Relaxed structures: Fe2Co3Ni3

In Fe2Co3Ni3, every Ni atom was replaced by Mn, Pd or Pt. Each began in the structure of Fe2Co3Ni3, and the atoms and the lattice relaxed within its symmetry.

Fe2Co3Pd3 (P-4m2), held on the lattice of Fe2Co3Ni3, spin-polarized, relaxed in PBE (Quantum ESPRESSO):
{"group": "P-4m2", "cell": {"a": 3.558, "c": 6.998}, "sites": [["Co", "1b", 0.5, 0.5, 0], ["Co", "2g", 0, 0.5, 0.2368], ["Fe", "1a", 0, 0, 0], ["Fe", "1d", 0, 0, 0.5], ["Pd", "1c", 0.5, 0.5, 0.5], ["Pd", "2g", 0, 0.5, 0.7584]]}
